Magnetic moments of Y3Fe2Ga9 (C2/m)

The starting structure is that of Tm3Pt2Ga9 (Immm), with Pt replaced by Fe, and Tm replaced by Y.

VASP relaxed the atoms and the lattice in PBE, with PBE PAW potentials (Fe_pv, Ga_d, Y_sv), a 520 eV cutoff, Gaussian smearing of 0.1 eV and 4×4×3 k-points along the computed cell's own vectors. The spins are collinear and spin–orbit coupling is left out, so no moment has an orbital part. An atom's moment is the part within a sphere round it, so the atoms' moments needn't add up to the cell's. In a test, such moments on V to Ni lay typically 0.2 to 0.4 μB from measured ordered moments. In a test, a search of spin orders like the one below ended with antiparallel spins for three in four known antiferromagnets, and with parallel ones for seven in eight ferromagnets.

Computing times, on virtual CPUs of a shared Intel Xeon server
Method | k-points | Work | Runs | Total CPU time
PBE (VASP) | 4×4×3 | 1 cell of 28 atoms, relaxed | 9 | 22 h
A total includes any relaxation, mostly from another method's geometry, and further runs for band edges, spin states, other properties or references, whose cells and meshes can differ.

The relaxed crystal lies within 0.1 Å of the higher symmetry Immm. In a test of crystals so near a higher symmetry, about one in twenty had stopped over 1 meV per atom short of its minimum. The PBE formation energy is against the pure elements, each relaxed by the same method, and has no fitted corrections. In a test on known compounds, such values lay typically 0.05 eV per atom from measured enthalpies, and over 0.18 in one case of ten. It doesn't show whether the crystal is stable against other compounds.

The crystal is monoclinic (C2/m). Its 28-atom cell in extended XYZ format, in Å:
28
Lattice="2.1265 4.7296 -6.1902 2.1265 -4.7296 -6.1902 -8.4661 0 0.0135" pbc="T T T"
Fe 0.01 -1.695 -6.187
Fe -4.223 1.695 -6.18
Fe -4.223 -1.695 -6.18
Fe 0.01 1.695 -6.187
Ga -2.107 0 -6.183
Ga -2.112 1.305 -1.881
Ga -2.101 -1.305 -10.486
Ga -2.112 -1.305 -1.881
Ga -2.101 1.305 -10.486
Ga -2.114 2.051 -4.583
Ga -2.099 -2.051 -7.784
Ga -2.114 -2.051 -4.583
Ga -2.099 2.051 -7.784
Ga 2.127 0 -6.19
Ga -6.345 1.305 -1.874
Ga 2.132 -1.305 -10.492
Ga -6.345 -1.305 -1.874
Ga 2.132 1.305 -10.492
Ga -6.347 2.051 -4.576
Ga 2.134 -2.051 -7.791
Ga -6.347 -2.051 -4.576
Ga 2.134 2.051 -7.791
Y 0 0 0
Y -4.215 0 -8.607
Y -4.231 0 -3.754
Y -4.233 0 0.007
Y 0.018 0 -8.613
Y 0.002 0 -3.76

Spin moments in μB, in the same order of atoms:
PBE: 1.73 1.73 −1.73 −1.73 0.00 0.00 0.00 0.00 0.00 0.00 0.00 0.00 0.00 0.00 0.00 0.00 0.00 0.00 0.00 0.00 0.00 0.00 0.00 0.00 0.00 0.00 0.00 0.00

Net spin moment of the 28-atom cell: PBE gives 0.00 μB
Formation energy: PBE gives −0.471 eV/atom
Volume: PBE gives 17.69 Å³ per atom

In PBE the state given has antiparallel spins that cancel, and no gap or one of under 0.1 eV. Its spins started with sizes of 3 μB on Fe. The cell was doubled to hold this order. The crystal was first relaxed from a start with parallel spins, and two other patterns of signs were then tried at that geometry. The lower lay 14 meV per atom of Fe below the first state, so it was relaxed in its turn and is the one given. The first had parallel spins, with a net moment of 5.83 μB for this cell. An order that wasn't tried may lie lower. The relaxation kept the symmetry of the atoms and their starting spins. Any distortions of under 0.02 Å were then averaged out. The crystal started in the space group Immm and ended in C2/m. That change may belong to this one state at 0 K, and need not be seen in a sample.